Relaxed structures: WMo3O12

Biaxial strain was applied to WMo3O12 in the (001) plane. Positive strain is tensile. Indices refer to the conventional cell of the ordered crystal (Pm). The atoms and the rest of the lattice relaxed, so that the only stress is the imposed one.

WMo3O12 (Pm), +1.5% biaxial strain in the (001) plane, relaxed in rev-vdW-DF2 (VASP):
{"group": "Pm", "cell": {"a": 3.927, "b": 3.777, "c": 13.844, "beta": 90.1}, "sites": [["Mo", "1a", 0.5738, 0, 0.3984], ["Mo", "1b", 0.0715, 0.5, 0.1033], ["Mo", "1b", 0.4269, 0.5, 0.6023], ["O", "1a", 0.0022, 0, 0.0663], ["O", "1a", 0.0188, 0, 0.4132], ["O", "1a", 0.4784, 0, 0.9131], ["O", "1a", 0.4962, 0, 0.5658], ["O", "1a", 0.5285, 0, 0.2771], ["O", "1a", 0.9695, 0, 0.7742], ["O", "1b", 0.0294, 0.5, 0.2242], ["O", "1b", 0.4705, 0.5, 0.7232], ["O", "1b", 0.5045, 0.5, 0.4335], ["O", "1b", 0.5165, 0.5, 0.0878], ["O", "1b", 0.9818, 0.5, 0.5866], ["O", "1b", 0.9939, 0.5, 0.9333], ["W", "1a", 0.9376, 0, 0.8975]]}

WMo3O12 (Pm), +3% biaxial strain in the (001) plane, relaxed in rev-vdW-DF2 (VASP):
{"group": "Pm", "cell": {"a": 3.985, "b": 3.833, "c": 13.575, "beta": 90.07}, "sites": [["Mo", "1a", 0.5812, 0, 0.3993], ["Mo", "1b", 0.0796, 0.5, 0.1024], ["Mo", "1b", 0.4191, 0.5, 0.6014], ["O", "1a", 0.0086, 0, 0.0664], ["O", "1a", 0.0182, 0, 0.4124], ["O", "1a", 0.4789, 0, 0.9127], ["O", "1a", 0.4898, 0, 0.5658], ["O", "1a", 0.5277, 0, 0.2759], ["O", "1a", 0.97, 0, 0.7728], ["O", "1b", 0.0292, 0.5, 0.2255], ["O", "1b", 0.4706, 0.5, 0.7245], ["O", "1b", 0.5107, 0.5, 0.4335], ["O", "1b", 0.5165, 0.5, 0.0885], ["O", "1b", 0.9821, 0.5, 0.5873], ["O", "1b", 0.9889, 0.5, 0.9331], ["W", "1a", 0.9289, 0, 0.8984]]}

WMo3O12 (Pm), +4.5% biaxial strain in the (001) plane, relaxed in rev-vdW-DF2 (VASP):
{"group": "Pm", "cell": {"a": 4.043, "b": 3.889, "c": 13.323, "beta": 90.03}, "sites": [["Mo", "1a", 0.5882, 0, 0.4002], ["Mo", "1b", 0.0869, 0.5, 0.1016], ["Mo", "1b", 0.4116, 0.5, 0.6005], ["O", "1a", 0.0151, 0, 0.0663], ["O", "1a", 0.0173, 0, 0.4116], ["O", "1a", 0.4801, 0, 0.9122], ["O", "1a", 0.4831, 0, 0.5657], ["O", "1a", 0.5269, 0, 0.2746], ["O", "1a", 0.9714, 0, 0.7715], ["O", "1b", 0.0284, 0.5, 0.2267], ["O", "1b", 0.4709, 0.5, 0.7257], ["O", "1b", 0.516, 0.5, 0.0893], ["O", "1b", 0.5171, 0.5, 0.4336], ["O", "1b", 0.9826, 0.5, 0.588], ["O", "1b", 0.9833, 0.5, 0.9331], ["W", "1a", 0.9211, 0, 0.8993]]}

WMo3O12 (Pm), +4.5% biaxial strain in the (001) plane, other dimensions held, relaxed in rev-vdW-DF2 (VASP):
{"group": "Pm", "cell": {"a": 4.043, "b": 3.889, "c": 14.167, "beta": 90.11}, "sites": [["Mo", "1a", 0.5849, 0, 0.4054], ["Mo", "1b", 0.085, 0.5, 0.0962], ["Mo", "1b", 0.4137, 0.5, 0.596], ["O", "1a", 0.0147, 0, 0.0625], ["O", "1a", 0.0148, 0, 0.4164], ["O", "1a", 0.4824, 0, 0.916], ["O", "1a", 0.4839, 0, 0.5628], ["O", "1a", 0.525, 0, 0.2874], ["O", "1a", 0.9724, 0, 0.7835], ["O", "1b", 0.0283, 0.5, 0.2138], ["O", "1b", 0.4721, 0.5, 0.7137], ["O", "1b", 0.5148, 0.5, 0.0847], ["O", "1b", 0.5152, 0.5, 0.4375], ["O", "1b", 0.9839, 0.5, 0.5843], ["O", "1b", 0.985, 0.5, 0.936], ["W", "1a", 0.9242, 0, 0.9037]]}
